Magnetic moments of YMn3CoB (P6/mmm)

The starting structure is that of YCo4B (P6/mmm), with the Co on one of its sites replaced by Mn.

Method
VASP relaxed the atoms and the lattice in PBE, with PBE PAW potentials (B, Mn_pv, Co, Y_sv), a 520 eV cutoff, Gaussian smearing of 0.1 eV and 6×6×4 k-points along the computed cell's own vectors. The spins are collinear and spin–orbit coupling is left out, so no moment has an orbital part. An atom's moment is the part within a sphere round it, so the atoms' moments needn't add up to the cell's. In a test, such moments on V to Ni lay typically 0.2 to 0.4 μB from measured ordered moments. In a test, a search of spin orders like the one below ended with antiparallel spins for three in four known antiferromagnets, and with parallel ones for seven in eight ferromagnets.

Computing times, on virtual CPUs of a shared Intel Xeon server
Method | k-points | Work | Runs | Total CPU time
PBE (VASP) | 6×6×4 | 1 cell of 12 atoms, relaxed | 7 | 6.9 h
A total includes any relaxation, mostly from another method's geometry, and further runs for band edges, spin states, other properties or references, whose cells and meshes can differ.

The PBE formation energy is against the pure elements, each relaxed by the same method, and has no fitted corrections. In a test on known compounds, such values lay typically 0.05 eV per atom from measured enthalpies, and over 0.18 in one case of ten. It doesn't show whether the crystal is stable against other compounds.

Results
Net spin moment of the 12-atom cell: PBE gives 13.51 μB
Formation energy: PBE gives −0.127 eV/atom
Volume: PBE gives 13.20 Å³ per atom

In PBE the state given has parallel spins, and no gap or one of under 0.1 eV. Its spins started with sizes of 4 μB on Mn and 2.5 μB on Co. The crystal was first relaxed from a start with parallel spins, and two other patterns of signs were then tried at that geometry. The first state is the one given. The nearest other had antiparallel spins that cancel, and lay 2 meV per atom of Co or Mn above it. So small a difference leaves the true order open. The relaxation kept the symmetry of the atoms and their starting spins. Any distortions of under 0.02 Å were then averaged out.

Structure
The crystal is hexagonal, P6/mmm (No. 191), with a = 5.102 Å, c = 7.028 Å. These and the sites are of the conventional cell, and the computed one has 12 atoms.

Element | Site | Position | Spin moment in PBE (μB)
B | 2d | 1/3, 2/3, 1/2 | −0.14
Mn | 6i | 0, 1/2, 0.2829 | 1.97
Co | 2c | 1/3, 2/3, 0 | 1.15
Y | 1b | 0, 0, 1/2 | −0.16
Y | 1a | 0, 0, 0 | −0.22